InTeF (P-1)

The starting structure is a calculated one from the Alexandria database (agm001016632).

Method
VASP relaxed the cell in rev-vdW-DF2, with PBE PAW potentials (F, In_d, Te), a 520 eV cutoff, Gaussian smearing of 0.02 eV. That geometry also served for the hybrid HSE06+D3(BJ) (VASP). A copy was also relaxed with the machine-learned potential PET-MAD-S 1.6+D3(BJ).

Computing times, on virtual CPUs of a shared Intel Xeon server
Method | k-points | One run
rev-vdW-DF2 (VASP) | 6×5×4 | not given
r2SCAN+D3(BJ) (GPAW) | 6×5×4 | 3 min on 8 CPUs
HSE06+D3(BJ) (VASP) | 3×3×2 | not given
DD-RSH-CAM (VASP) | 3×3×2 | not given
PET-MAD-S 1.6+D3(BJ) | n/a | under 1 s on 1 CPU
One run is the wall time to compute the 6-atom cell from scratch, at fixed geometry with those k-points, plus any analysis of its bands, orbitals and charges, which differs between methods. One run of DD-RSH-CAM (VASP) leaves out the run for its permittivity.

Spin-orbit coupling is left out of the properties listed below, though the crystal holds Te.

Structure
The crystal is triclinic (P-1). Its primitive cell in POSCAR format:
InTeF
1.0
4.1925 -0.261 -0.1899
0.441 5.8553 -0.1285
0.4367 2.5112 6.0762
F In Te
2 2 2
Direct
0.2444 0.6352 0.3936
0.7556 0.3648 0.6064
0.2408 0.2599 0.4393
0.7592 0.7401 0.5607
0.2574 0.8274 0.824
0.7426 0.1726 0.176

In has 3 F at 2.11 to 2.61 and 3 Te at 2.86 to 2.89 Å.

Stability
At 0 K, PET-MAD-S 1.6+D3(BJ) finds no imaginary vibration in a supercell of 48 atoms.

Properties
Band gap (eV): rev-vdW-DF2 gives 0.83, HSE06+D3(BJ) gives 1.63
Formation energy (eV/atom): rev-vdW-DF2 gives −1.254, PET-MAD-S 1.6+D3(BJ) gives −1.442
Volume per atom (Å³): rev-vdW-DF2 gives 25.25, PET-MAD-S 1.6+D3(BJ) gives 25.61
Bulk modulus (GPa): PET-MAD-S 1.6+D3(BJ) gives 19

In rev-vdW-DF2 the gap is direct; the valence edge is mainly Te p; the conduction edge is mainly In s and Te p.